Crystal record: Au2CuPdIn3Sn (Pmm2)

Au2CuPdIn3Sn was derived from Au2Cu2In3Sn (Pmm2; itself made from Au4In3Sn by substitution) by making a 1 + 1 superlattice of Cu and Pd (010) planes (on the ordered crystal's own axes).

Method
We optimised the atoms and lattice with plane-wave PBE, keeping the symmetry. For comparison we relaxed it with the machine-learned potential PET-OMAD-S.

Computing times, on virtual CPUs of a shared Intel Xeon (Granite Rapids) server
Method | k-points | One run
PBE | 11×10×4 | 1.7 min on 4 CPUs
r2SCAN+SOC | 11×10×4 | 9.7 min on 6 CPUs
PET-OMAD-S | n/a | under 1 s on 1 CPU
One run is the wall time to compute the 8-atom cell from scratch, at fixed geometry with those k-points, plus any analysis of its bands, orbitals and charges, which differs between methods.

The density of states is a broadened average over interpolated bands, and can be 20% or more from the value at the Fermi level itself.

Structure
The crystal is orthorhombic (Pmm2). Its primitive cell in fractional coordinates:
a, b, c = 3.614, 4.274, 10.591 Å; α, β, γ = 90°, 90°, 90°
Pd 0 0.5 0.5727
Cu 0 0 0.4177
In 0 0.5 0.8367
In 0 0 0.1604
In 0.5 0 0.6391
Sn 0.5 0.5 0.368
Au 0.5 0.5 0.0933
Au 0.5 0 0.9121

Stability
At 0 K, PET-OMAD-S finds it unstable, with imaginary vibration in a supercell of 64 atoms (down to 35i cm⁻¹).

Properties
Property | Method and value
Formation energy (eV/atom) | PBE gives −0.212, PET-OMAD-S gives −0.221
Volume per atom (Å³) | PBE gives 20.45, PET-OMAD-S gives 19.13
Bulk modulus (GPa) | PET-OMAD-S gives 88
Density of states within 0.4 eV of E_F (states/eV per atom) | PBE gives 0.36

It has no band gap in PBE.